Relaxed structures: GaAlO3

Biaxial strain was applied to GaAlO3 in the (10-10) plane. Positive strain is tensile. The atoms and the rest of the lattice relaxed, so that the only stress is the imposed one.

GaAlO3 (R3c), -1.5% biaxial strain in the (10-10) plane, relaxed in PBEsol (VASP):
{"group": "Cc", "cell": {"a": 8.563, "b": 4.817, "c": 5.181, "beta": 123.21}, "sites": [["Al", "4a", 0.3982, 0.2497, 0.9477], ["Ga", "4a", 0.111, 0.252, 0.079], ["O", "4a", 0.1536, 0.1123, 0.7421], ["O", "4a", 0.3497, 0.4168, 0.2397], ["O", "4a", 0.4876, 0.0544, 0.7414]]}

GaAlO3 (R3c), -0.75% biaxial strain in the (10-10) plane, relaxed in PBEsol (VASP):
{"group": "Cc", "cell": {"a": 8.516, "b": 4.854, "c": 5.204, "beta": 122.94}, "sites": [["Al", "4a", 0.3988, 0.2499, 0.9482], ["Ga", "4a", 0.1099, 0.251, 0.0778], ["O", "4a", 0.1537, 0.1122, 0.7419], ["O", "4a", 0.3498, 0.4164, 0.2407], ["O", "4a", 0.4877, 0.0541, 0.7415]]}

GaAlO3 (R3c), +0.75% biaxial strain in the (10-10) plane, relaxed in PBEsol (VASP):
{"group": "Cc", "cell": {"a": 8.427, "b": 4.927, "c": 5.254, "beta": 122.44}, "sites": [["Al", "4a", 0.0998, 0.2501, 0.051], ["Ga", "4a", 0.3921, 0.2491, 0.9245], ["O", "4a", 0.012, 0.0537, 0.2583], ["O", "4a", 0.1499, 0.4155, 0.7576], ["O", "4a", 0.3461, 0.1121, 0.2587]]}

GaAlO3 (R3c), +1.5% biaxial strain in the (10-10) plane, relaxed in PBEsol (VASP):
{"group": "Cc", "cell": {"a": 8.386, "b": 4.964, "c": 5.28, "beta": 122.22}, "sites": [["Al", "4a", 0.0991, 0.25, 0.0507], ["Ga", "4a", 0.3931, 0.2482, 0.9254], ["O", "4a", 0.0119, 0.0538, 0.2583], ["O", "4a", 0.1499, 0.415, 0.7567], ["O", "4a", 0.346, 0.1121, 0.2589]]}

GaAlO3 (R3c), +1.5% biaxial strain in the (10-10) plane, other dimensions held, relaxed in PBEsol (VASP):
{"group": "Cc", "cell": {"a": 8.47, "b": 4.964, "c": 5.284, "beta": 122.3}, "sites": [["Al", "4a", 0.0998, 0.2501, 0.0512], ["Ga", "4a", 0.3923, 0.2489, 0.9249], ["O", "4a", 0.0117, 0.0538, 0.2582], ["O", "4a", 0.1499, 0.4149, 0.7572], ["O", "4a", 0.3462, 0.1119, 0.2585]]}
